Relaxed structures: CrAuTe4

In CrAuTe4, every Au atom was replaced by Cu or Ag. Each began in the structure of CrAuTe4, and the atoms and the lattice relaxed within its symmetry.

CrAuTe4 (P2/m), spin-polarized, not the ground state, relaxed in r2SCAN (our DFT code):
{"group": "P2/m", "cell": {"a": 5.612, "b": 4.039, "c": 7.593, "beta": 91.03}, "sites": [["Au", "1a", 0, 0, 0], ["Cr", "1f", 0, 0.5, 0.5], ["Te", "2m", 0.2978, 0, 0.3844], ["Te", "2n", 0.2131, 0.5, 0.8292]]}

CrAuTe4 (P2/m), spin-polarized, not the ground state, relaxed in optPBE-vdW (VASP):
{"group": "P2/m", "cell": {"a": 5.576, "b": 4.088, "c": 7.552, "beta": 90.71}, "sites": [["Au", "1a", 0, 0, 0], ["Cr", "1f", 0, 0.5, 0.5], ["Te", "2m", 0.2933, 0, 0.38], ["Te", "2n", 0.2246, 0.5, 0.8256]]}

CrAuTe4 (P2/m), spin-polarized, not the ground state, relaxed in HSE06 (our DFT code):
{"group": "P2/m", "cell": {"a": 5.58, "b": 4.036, "c": 7.63, "beta": 90.51}, "sites": [["Au", "1a", 0, 0, 0], ["Cr", "1f", 0, 0.5, 0.5], ["Te", "2m", 0.3015, 0, 0.3857], ["Te", "2n", 0.2084, 0.5, 0.8282]]}

CrCuTe4 (P2/m), spin-polarized, relaxed in PBEsol (our DFT code):
{"group": "P2/m", "cell": {"a": 5.46, "b": 3.92, "c": 6.895, "beta": 90.01}, "sites": [["Cr", "1f", 0, 0.5, 0.5], ["Cu", "1a", 0, 0, 0], ["Te", "2m", 0.29, 0, 0.6327], ["Te", "2n", 0.2233, 0.5, 0.1609]]}

CrCuTe4 (P2/m), spin-polarized, relaxed in optPBE-vdW (VASP):
{"group": "P2/m", "cell": {"a": 5.642, "b": 4.008, "c": 7.189, "beta": 90.7}, "sites": [["Cr", "1f", 0, 0.5, 0.5], ["Cu", "1a", 0, 0, 0], ["Te", "2m", 0.2917, 0, 0.3742], ["Te", "2n", 0.2135, 0.5, 0.8391]]}

CrCuTe4 (P2/m), spin-polarized, relaxed in HSE06 (our DFT code):
{"group": "P2/m", "cell": {"a": 5.585, "b": 3.989, "c": 7.275, "beta": 90.29}, "sites": [["Cr", "1f", 0, 0.5, 0.5], ["Cu", "1a", 0, 0, 0], ["Te", "2m", 0.302, 0, 0.3796], ["Te", "2n", 0.2019, 0.5, 0.8439]]}

CrAgTe4 (P2/m), spin-polarized, not the ground state, relaxed in r2SCAN (our DFT code):
{"group": "P2/m", "cell": {"a": 5.558, "b": 4.106, "c": 7.52, "beta": 91.25}, "sites": [["Ag", "1a", 0, 0, 0], ["Cr", "1f", 0, 0.5, 0.5], ["Te", "2m", 0.2939, 0, 0.3842], ["Te", "2n", 0.2175, 0.5, 0.8277]]}

CrAgTe4 (P2/m), spin-polarized, not the ground state, relaxed in optPBE-vdW (VASP):
{"group": "P2/m", "cell": {"a": 5.544, "b": 4.126, "c": 7.523, "beta": 91.36}, "sites": [["Ag", "1a", 0, 0, 0], ["Cr", "1f", 0, 0.5, 0.5], ["Te", "2m", 0.289, 0, 0.3805], ["Te", "2n", 0.2282, 0.5, 0.822]]}

CrAgTe4 (P2/m), spin-polarized, not the ground state, relaxed in HSE06 (our DFT code):
{"group": "P2/m", "cell": {"a": 5.514, "b": 4.119, "c": 7.538, "beta": 90.08}, "sites": [["Ag", "1a", 0, 0, 0], ["Cr", "1f", 0, 0.5, 0.5], ["Te", "2m", 0.2998, 0, 0.3849], ["Te", "2n", 0.2137, 0.5, 0.8276]]}

CrCuTe4 (P2/m), held on the lattice of CrAuTe4, spin-polarized, relaxed in r2SCAN (our DFT code):
{"group": "P2/m", "cell": {"a": 5.615, "b": 4.04, "c": 7.597, "beta": 91.06}, "sites": [["Cr", "1f", 0, 0.5, 0.5], ["Cu", "1a", 0, 0, 0], ["Te", "2m", 0.2977, 0, 0.3849], ["Te", "2n", 0.1906, 0.5, 0.8417]]}

CrCuTe4 (P2/m), held on the lattice of CrAuTe4, spin-polarized, relaxed in PBEsol (our DFT code):
{"group": "P2/m", "cell": {"a": 5.384, "b": 4.016, "c": 7.247, "beta": 90.03}, "sites": [["Cr", "1f", 0, 0.5, 0.5], ["Cu", "1a", 0, 0, 0], ["Te", "2m", 0.2915, 0, 0.6252], ["Te", "2n", 0.2092, 0.5, 0.1644]]}

CrCuTe4 (P2/m), held on the lattice of CrAuTe4, spin-polarized, relaxed in optPBE-vdW (VASP):
{"group": "P2/m", "cell": {"a": 5.577, "b": 4.088, "c": 7.552, "beta": 90.7}, "sites": [["Cr", "1f", 0, 0.5, 0.5], ["Cu", "1a", 0, 0, 0], ["Te", "2m", 0.2935, 0, 0.3807], ["Te", "2n", 0.2014, 0.5, 0.8357]]}

CrCuTe4 (P2/m), held on the lattice of CrAuTe4, spin-polarized, relaxed in HSE06 (our DFT code):
{"group": "P2/m", "cell": {"a": 5.58, "b": 4.036, "c": 7.63, "beta": 90.5}, "sites": [["Cr", "1f", 0, 0.5, 0.5], ["Cu", "1a", 0, 0, 0], ["Te", "2m", 0.3019, 0, 0.3859], ["Te", "2n", 0.1879, 0.5, 0.8409]]}
